Relaxed structures: SnReTe4

In SnReTe4, every Re atom was replaced by Nb, Ta or W. Each began in the structure of SnReTe4, and the atoms and the lattice relaxed within its symmetry.

SnNbTe4 (P-6m2), relaxed in rev-vdW-DF2 (VASP):
{"group": "P-6m2", "cell": {"a": 3.687, "c": 14.79}, "sites": [["Nb", "1c", "1/3", "2/3", 0], ["Sn", "1b", 0, 0, 0.5], ["Te", "2g", 0, 0, 0.1242], ["Te", "2h", "1/3", "2/3", 0.3484]]}
